Crystal record: GeBiTe2 (C2/m)

This crystal was modelled from GeBiTe2 (R-3m; itself made from BiTe by substitution) by rearranging the Ge and Bi atoms into a pattern of space group C2/m.

Method
The geometry is from PBEsol (GPAW, 500 eV cutoff) under symmetry constraints.

Computing times, on virtual CPUs of a shared server
Method | k-points | One run
PBEsol (GPAW) | 4×4×4 | 2.5 min on 8 CPUs
One run is the wall time to compute the 16-atom cell from scratch, at fixed geometry with those k-points, plus any analysis of its bands, orbitals and charges, which differs between methods.

A machine-learned potential finds that this structure, once disturbed, distorts and gains at least 16 meV per atom. The density of states is a broadened average over interpolated bands, and can be 20% or more from the value at the Fermi level itself. The k-mesh alone can make changes of about 3% in the density of states, so its trend here is hardly resolved.

Structure
data_GeBiTe2
_symmetry_space_group_name_H-M 'C2/m'
_symmetry_Int_Tables_number 12
_cell_length_a 14.783
_cell_length_b 8.157
_cell_length_c 9.263
_cell_angle_alpha 90
_cell_angle_beta 124.13
_cell_angle_gamma 90
loop_
_atom_site_label
_atom_site_fract_x
_atom_site_fract_y
_atom_site_fract_z
Ge1 0 0 0
Bi1 0.25 0.25 0
Bi2 0 0.5 0
Te1 0.2508 0 0.2677
Te2 0.0074 0.2503 0.2579
Te3 0.2499 0 0.7317
Ge2 0.25 0.25 0.5
Ge3 0 0.5 0.5
Bi3 0 0 0.5

Properties
Property | PBEsol
Formation energy (eV/atom) | −0.039
Volume per atom (Å³) | 28.89
Density of states within 0.4 eV of E_F (states/eV per atom) | 0.46

It has no band gap in PBEsol.

Stability
Local-orbital PBE in the program CP2K and the machine-learned potential PET-OMAD-S relax the crystal into a higher symmetry, or very nearly so. In PBEsol another ordering, of space group R-3m, lies 24 meV/atom lower.